Relaxed structures: YGa3

Films of YGa3 with (111) faces were cut to different thicknesses. Each has the bulk's composition, and bare surfaces. The in-plane lattice was held at the bulk's, and all atoms relaxed.

The (111) surface of YGa3 (Pm-3m), 7.3 Å film, relaxed in r2SCAN (VASP):
12
Lattice="6.0032 0 0 -3.0016 5.1989 0 0 0 17.862" pbc="T T F"
Ga 0 1.601 6.425
Ga -1.615 4.398 6.425
Ga 1.615 4.398 6.425
Y 3.002 1.733 6.502
Ga 1.501 0.866 8.931
Ga 4.502 0.866 8.931
Y 0 3.466 8.931
Ga 3.002 3.466 8.931
Y 0 0 11.36
Ga 3.002 0.132 11.437
Ga 1.615 2.533 11.437
Ga 4.388 2.533 11.437

The (111) surface of YGa3 (Pm-3m), 7.3 Å film, relaxed in PBEsol (GPAW):
12
Lattice="5.9515 0 0 -2.9757 5.1541 0 0 0 17.862" pbc="T T F"
Ga 0 1.612 6.439
Ga -1.579 4.348 6.439
Ga 1.579 4.348 6.439
Y 2.976 1.718 6.529
Ga 1.488 0.859 8.931
Ga 4.464 0.859 8.931
Y 0 3.436 8.931
Ga 2.976 3.436 8.931
Y 0 0 11.333
Ga 2.976 0.106 11.423
Ga 1.579 2.524 11.423
Ga 4.372 2.524 11.423

The (111) surface of YGa3 (Pm-3m), 9.7 Å film, relaxed in r2SCAN (VASP):
16
Lattice="6.0032 0 0 -3.0016 5.1989 0 0 0 20.293" pbc="T T F"
Ga 0 1.629 6.384
Ga -1.591 4.384 6.384
Ga 1.591 4.384 6.384
Y 3.002 1.733 6.47
Ga 1.463 0.845 8.861
Ga 4.54 0.845 8.861
Y 0 3.466 8.95
Ga 3.002 3.509 8.861
Y 0 0 11.343
Ga -1.463 2.621 11.432
Ga 1.463 2.621 11.432
Ga 0 5.156 11.432
Y 3.002 1.733 13.823
Ga 0 1.837 13.909
Ga -1.411 4.28 13.909
Ga 1.411 4.28 13.909

The (111) surface of YGa3 (Pm-3m), 9.7 Å film, relaxed in PBEsol (GPAW):
16
Lattice="5.9515 0 0 -2.9757 5.1541 0 0 0 20.293" pbc="T T F"
Ga 0 1.649 6.411
Ga -1.548 4.33 6.411
Ga 1.548 4.33 6.411
Y 2.976 1.718 6.482
Ga 1.465 0.846 8.867
Ga 4.487 0.846 8.867
Ga 2.976 3.463 8.867
Y 0 3.436 8.989
Y 0 0 11.304
Ga -1.465 2.591 11.426
Ga 1.465 2.591 11.426
Ga 0 5.127 11.426
Y 2.976 1.718 13.811
Ga 0 1.787 13.882
Ga -1.428 4.261 13.882
Ga 1.428 4.261 13.882

The (111) surface of YGa3 (Pm-3m), 12.2 Å film, relaxed in r2SCAN (VASP):
20
Lattice="6.0032 0 0 -3.0016 5.1989 0 0 0 22.7239" pbc="T T F"
Ga 0 1.588 6.377
Ga -1.626 4.405 6.377
Ga 1.626 4.405 6.377
Y 3.002 1.733 6.512
Ga 1.454 0.839 8.861
Ga 4.549 0.839 8.861
Y 0 3.466 8.879
Ga 3.002 3.52 8.861
Y 0 0 11.362
Ga 3.002 0 11.362
Ga -1.501 2.599 11.362
Ga 1.501 2.599 11.362
Y 3.002 1.733 13.845
Ga 0 1.679 13.863
Ga -1.548 4.36 13.863
Ga 1.548 4.36 13.863
Y 0 3.466 16.212
Ga 1.375 0.794 16.346
Ga 4.628 0.794 16.346
Ga 3.002 3.611 16.346

The (111) surface of YGa3 (Pm-3m), 12.2 Å film, relaxed in PBEsol (GPAW):
20
Lattice="5.9515 0 0 -2.9757 5.1541 0 0 0 22.7239" pbc="T T F"
Ga 0 1.609 6.417
Ga -1.583 4.35 6.417
Ga 1.583 4.35 6.417
Y 2.976 1.718 6.542
Ga 1.452 0.838 8.881
Ga 4.499 0.838 8.881
Y 0 3.436 8.925
Ga 2.976 3.477 8.881
Y 0 0 11.362
Ga 2.976 0 11.362
Ga -1.488 2.577 11.362
Ga 1.488 2.577 11.362
Ga 0 1.677 13.842
Y 2.976 1.718 13.799
Ga -1.523 4.316 13.842
Ga 1.523 4.316 13.842
Y 0 3.436 16.182
Ga 1.393 0.804 16.307
Ga 4.558 0.804 16.307
Ga 2.976 3.545 16.307

The (111) surface of YGa3 (Pm-3m), 14.6 Å film, relaxed in r2SCAN (VASP):
24
Lattice="6.0032 0 0 -3.0016 5.1989 0 0 0 25.1549" pbc="T T F"
Ga 0 1.609 6.324
Ga -1.608 4.394 6.324
Ga 1.608 4.394 6.324
Y 3.002 1.733 6.499
Ga 1.449 0.837 8.84
Ga 4.554 0.837 8.84
Ga 3.002 3.526 8.84
Y 0 3.466 8.88
Ga 3.002 0 11.326
Ga -1.501 2.599 11.326
Ga 1.501 2.599 11.326
Y 0 0 11.356
Ga 0 1.733 13.828
Y 3.002 1.733 13.799
Ga -1.501 4.332 13.828
Ga 1.501 4.332 13.828
Ga 1.553 0.896 16.314
Ga 4.451 0.896 16.314
Ga 3.002 3.406 16.314
Y 0 3.466 16.275
Y 0 0 18.656
Ga 3.002 0.124 18.831
Ga 1.608 2.538 18.831
Ga 4.395 2.538 18.831

The (111) surface of YGa3 (Pm-3m), 14.6 Å film, relaxed in PBEsol (GPAW):
24
Lattice="5.9515 0 0 -2.9757 5.1541 0 0 0 25.1549" pbc="T T F"
Ga 0 1.621 6.383
Ga -1.572 4.343 6.383
Ga 1.572 4.343 6.383
Y 2.976 1.718 6.554
Ga 1.45 0.837 8.883
Ga 4.501 0.837 8.883
Y 0 3.436 8.935
Ga 2.976 3.479 8.883
Y 0 0 11.358
Ga -1.487 2.578 11.351
Ga 1.487 2.578 11.351
Ga 0 5.153 11.351
Ga 0 1.719 13.804
Y 2.976 1.718 13.797
Ga -1.487 4.295 13.804
Ga 1.487 4.295 13.804
Y 0 3.436 16.22
Ga 1.525 0.881 16.272
Ga 4.426 0.881 16.272
Ga 2.976 3.393 16.272
Y 0 0 18.601
Ga 2.976 0.097 18.772
Ga 1.572 2.529 18.772
Ga 4.38 2.529 18.772
